Ag2YInS4 (I-4)

This crystal was built from AgInTe2 (I-42d) by making a 1 + 1 superlattice of In and Y (001) planes, then replacing Te by S.

Method
The geometry is from LDA (VASP, 450 eV cutoff) under symmetry constraints. Single-point runs followed with the hybrid PBE0@PBE (GPAW). Values from the machine-learned potential SevenNet-l3i5 and revPBE (GPAW) follow a separate relaxation.

Computing times, on virtual CPUs of a shared server
Method | k-points | One run
LDA (VASP) | 5×5×5 | not given
revPBE (GPAW) | 5×5×5 | 3 min on 2 CPUs
PBE0@PBE (GPAW) | 3×3×3 | 3.1 min on 2 CPUs
SevenNet-l3i5 | n/a | under 1 s on 1 CPU
One run is the wall time to compute the 8-atom cell from scratch, at fixed geometry with those k-points, plus any analysis of its bands, orbitals and charges, which differs between methods.

The formation energy's elemental references include the S8 molecule.

Properties
Band gap (eV): LDA gives 1.31, PBE0@PBE gives 3.23, revPBE gives 1.43
Formation energy (eV/atom): LDA gives −0.852, SevenNet-l3i5 gives −0.805, revPBE gives −0.793
Volume per atom (Å³): LDA gives 23.97, SevenNet-l3i5 gives 26.52, revPBE gives 26.98
Bulk modulus (GPa): LDA gives 67, SevenNet-l3i5 gives 48
Harmonic-mean electron mass (m_e): LDA gives 0.265, revPBE gives 0.306
Shear modulus (GPa): LDA gives 9, SevenNet-l3i5 gives 11

In LDA the gap is nearly direct; the valence edge is mainly Ag d and S p.

Stability
At 0 K, LDA finds no imaginary vibration at the zone centre.

Structure
The crystal is tetragonal (I-4). Its primitive cell in POSCAR format:
Ag2YInS4
1.0
0 0 5.6857
0 -5.6857 0
5.9314 2.8429 2.8429
Ag Y In S
2 1 1 4
Direct
0 0 0
0.75 0.75 0.5
0.5 0.5 0
0.25 0.25 0.5
0.1151 0.369 0.2591
0.369 0.6257 0.7409
0.8901 0.1151 0.7409
0.6257 0.8901 0.2591

Y has 4 S at 2.58 Å; In has 4 S at 2.45 Å; Ag has 4 S at 2.48 Å.